Relaxed structures: BeBr2

A uniaxial stress strained BeBr2 along [001]. Positive strain is tensile. The atoms and the rest of the lattice relaxed, so that the only stress is the imposed one.

BeBr2 (Ibam), -3% uniaxial strain along [001], relaxed in PBE+D3(BJ) (VASP):
{"group": "Ibam", "cell": {"a": 5.515, "b": 10.554, "c": 5.334}, "sites": [["Be", "4a", 0, 0, 0.25], ["Br", "8j", 0.2208, 0.1159, 0]]}

BeBr2 (Ibam), -1.5% uniaxial strain along [001], relaxed in PBE+D3(BJ) (VASP):
{"group": "Ibam", "cell": {"a": 5.508, "b": 10.488, "c": 5.416}, "sites": [["Be", "4a", 0, 0, 0.25], ["Br", "8j", 0.2197, 0.1158, 0]]}

BeBr2 (Ibam), +1.5% uniaxial strain along [001], relaxed in PBE+D3(BJ) (VASP):
{"group": "Ibam", "cell": {"a": 5.506, "b": 10.359, "c": 5.581}, "sites": [["Be", "4a", 0, 0, 0.25], ["Br", "8j", 0.2172, 0.1156, 0]]}

BeBr2 (Ibam), +3% uniaxial strain along [001], relaxed in PBE+D3(BJ) (VASP):
{"group": "Ibam", "cell": {"a": 5.511, "b": 10.297, "c": 5.664}, "sites": [["Be", "4a", 0, 0, 0.25], ["Br", "8j", 0.2159, 0.1154, 0]]}

BeBr2 (Ibam), +3% uniaxial strain along [001], other dimensions held, relaxed in PBE+D3(BJ) (VASP):
{"group": "Ibam", "cell": {"a": 5.505, "b": 10.423, "c": 5.664}, "sites": [["Be", "4a", 0, 0, 0.25], ["Br", "8j", 0.2156, 0.1144, 0]]}
